Crystal record: Ti2RuNiSi2 (P21/m)

The starting structure is that of TiNiSi (Pnma), with 1/2 of the Ni replaced by Ru in one ordered arrangement.

Method
The geometry is from PBE (420 eV cutoff) under symmetry constraints. Values from the machine-learned potential PET-OMat-S and r2SCAN follow a separate relaxation.

Computing times, on virtual CPUs of a shared Intel Xeon (Granite Rapids) server
Method | k-points | One run
PBE | 5×8×4 | 96 s on 1 CPU
r2SCAN | 5×8×4 | 66 s on 1 CPU
PET-OMat-S | n/a | under 1 s on 1 CPU
One run is the wall time to compute the 12-atom cell from scratch, at fixed geometry with those k-points, plus any analysis of its bands, orbitals and charges, which differs between methods.

The density of states is a broadened average over interpolated bands, and can be 20% or more from the value at the Fermi level itself. The properties listed below are for a state with no moment on Ni.

Properties
Property | PBE | PET-OMat-S | r2SCAN
Formation energy (eV/atom) | −0.814 | −0.811 | −0.852
Volume per atom (Å³) | 13.93 | 13.89 | 13.70
Bulk modulus (GPa) | 181 | 175 | n/a
Density of states within 0.4 eV of E_F (states/eV per atom) | 0.71 | n/a | 0.62
Shear modulus (GPa) | 86 | 76 | n/a

It has no band gap in PBE.

Stability
At 0 K, PET-OMat-S finds no imaginary vibration in a supercell of 48 atoms.

Structure
The crystal is monoclinic (P21/m). Its primitive cell in POSCAR format:
Ti2RuNiSi2
1.0
6.1638 0 0.0308
0 3.7925 0
0.0352 0 7.1512
Si Ti Ni Ru
4 4 2 2
Direct
0.2294 0.75 0.3691
0.7706 0.25 0.6309
0.7284 0.75 0.1134
0.2716 0.25 0.8866
0.985 0.75 0.8196
0.015 0.25 0.1804
0.4733 0.75 0.6853
0.5267 0.25 0.3147
0.3562 0.75 0.0594
0.6438 0.25 0.9406
0.8395 0.75 0.4384
0.1605 0.25 0.5616